Crystal record: YFe2AsP (I4mm)

This crystal was modelled from LaRu2AsP (I4mm) by replacing La by Y, then replacing Ru by Fe.

How was it computed?
Our DFT code relaxed the cell in r2SCAN, with our DFT code's soft PAW datasets, plane waves to 500 eV, Gaussian smearing of 0.1 eV. A copy was also relaxed with the hybrid HSE06 (our DFT code), PBEsol (our DFT code) and the hybrid HSE12+SOC (our DFT code).

Computing times, on virtual CPUs of a shared AMD EPYC server
Method | k-points | One run
r2SCAN (our DFT code) | 10×10×10 | 48 s on 1 CPU
r2SCAN (VASP) | 10×10×10 | not given
PBEsol (our DFT code) | 10×10×10 | 61 s on 1 CPU
r2SCAN (our DFT code, second run) | 10×10×10 | 32 s on 1 CPU
HSE06 (our DFT code) | 8×8×8 | 37 s on 4 CPUs
HSE12+SOC (our DFT code) | 8×8×8 | 2.8 min on 12 CPUs
PBEsol+DMFT (w2dynamics) | 12×12×12 | not given
One run is the wall time to compute the 5-atom cell from scratch, at fixed geometry with those k-points, plus any analysis of its bands, orbitals and charges, which differs between methods. DMFT's k-points and times are for primitive cells, which can have fewer atoms, and one run covers its bands and all the iterations of its loop.

The properties listed below are for a state with no moment on Fe. The formation energy's elemental references include orthorhombic P. HSE06 tends to make a metal's bands too wide and its moments too large, so a GGA is often nearer to measurement. HSE12+SOC tends to make a metal's bands too wide and its moments too large, so a GGA is often nearer to measurement. HSE12 is a refit of the screened hybrid HSE06, with more exact exchange. The density of states is a broadened average over interpolated bands, and can be 20% or more from the value at the Fermi level itself.

What does the calculation predict?
Formation energy (eV/atom): r2SCAN gives −0.700, HSE06 gives −0.436, PBEsol gives −0.938
Volume per atom (Å³): r2SCAN gives 14.63, HSE06 gives 14.27, PBEsol gives 14.30, HSE12+SOC gives 14.17
Bulk modulus (GPa): r2SCAN gives 147, PBEsol gives 156
Density of states at E_F (states/eV per atom): r2SCAN gives 0.38, HSE06 gives 0.25, PBEsol gives 0.46, HSE12+SOC gives 0.22
Shear modulus (GPa): r2SCAN gives 102, PBEsol gives 104
Debye temperature from elasticity (K): r2SCAN gives 515, PBEsol gives 519
Highest phonon at Γ (cm⁻¹): HSE06 gives 414, PBEsol gives 421

It has no band gap in r2SCAN, and the states at the Fermi level are mainly Fe d. It has none in HSE06 or HSE12+SOC either. The machine-learned potential SevenNet-l3i5 disagrees on the shear modulus, giving 59 GPa. Dynamical mean-field theory (PBEsol+DMFT in w2dynamics; U = 6.6 eV and J = 0.82 eV on Fe d; a static U of 2 eV on As p and 2 eV on P p) describes the paramagnet at 600 K. Such results depend on U and J, and some true Mott insulators stay metals. The paramagnet is a Fermi liquid. It has a mass enhancement of 1.3 and no large unscreened d moment.

What is known of its stability?
At 0 K, PBEsol finds no imaginary vibration at the zone centre.

Where are the atoms?
The crystal is tetragonal (I4mm). Its primitive cell in extended XYZ format, in Å:
5
Lattice="0 3.8604 0 -3.8604 0 0 1.9302 -1.9302 4.9073" pbc="T T T"
P -1.93 1.93 1.359
As 0 0 3.609
Fe 0 1.93 2.36
Fe -1.93 0 2.36
Y 0 0 0.013